Cs2NO8I (I-4m2)

The starting structure is that of CsSeO4 (I4_1/amd), with Se replaced by equal parts of N and I in one ordered arrangement.

The geometry is from PBE (GPAW, 850 eV cutoff) under symmetry constraints. Values from the machine-learned potential MACE-MPA-0 follow a separate relaxation.

Computing times, on virtual CPUs of a shared server
Method | k-points | One run
PBE (GPAW) | 6×6×6 | 3.8 min on 8 CPUs
r2SCAN (VASP) | 6×6×6 | not given
MACE-MPA-0 | n/a | under 1 s on 1 CPU
One run is the wall time to compute the 12-atom cell from scratch, at fixed geometry with those k-points, plus any analysis of its bands, orbitals and charges, which differs between methods.

The density of states is a broadened average over interpolated bands, and can be 20% or more from the value at the Fermi level itself. The orbitals' densities at the program's own Fermi level add up to more than the PBE density of states. Two such values in three are over 10% too low, and some by half. The formation energy's elemental references include the I2 molecule. The k-mesh alone can make changes of about 3% in the density of states, so its trend here is hardly resolved. A review of the runs doubts the density of states, as the average over energy may be far from the value at the Fermi level itself, and can even change the other way.

The crystal is tetragonal (I-4m2). Its primitive cell in POSCAR format:
Cs2NO8I
1.0
0 -5.9125 0
-5.9125 0 0
2.9563 -2.9563 -7.5809
N O I Cs
1 8 1 2
Direct
0.25 0.25 0.5
0.4885 0.1986 0.3971
0.1144 0.1986 0.3971
0.5665 0.6918 0.867
0.5665 0.1753 0.867
0.1753 0.5665 0.133
0.6918 0.5665 0.133
0.1986 0.1144 0.6029
0.1986 0.4885 0.6029
0.5 0.5 0
0.75 0.75 0.5
0 0 0

Property | Method and value
Formation energy (eV/atom) | PBE gives −0.358, MACE-MPA-0 gives −0.693
Volume per atom (Å³) | PBE gives 22.08, MACE-MPA-0 gives 22.71
Bulk modulus (GPa) | MACE-MPA-0 gives 11
Density of states within 0.4 eV of E_F (states/eV per atom) | PBE gives 0.64

It has no band gap in PBE, and the states at the Fermi level are mainly O p. In VASP, PBE gives a formation energy of −0.471 eV/atom. Local-orbital LDA in the program SIESTA disagrees on the volume per atom, giving 18.05 Å³.

At 0 K, MACE-MPA-0 finds no imaginary vibration in a supercell of 48 atoms.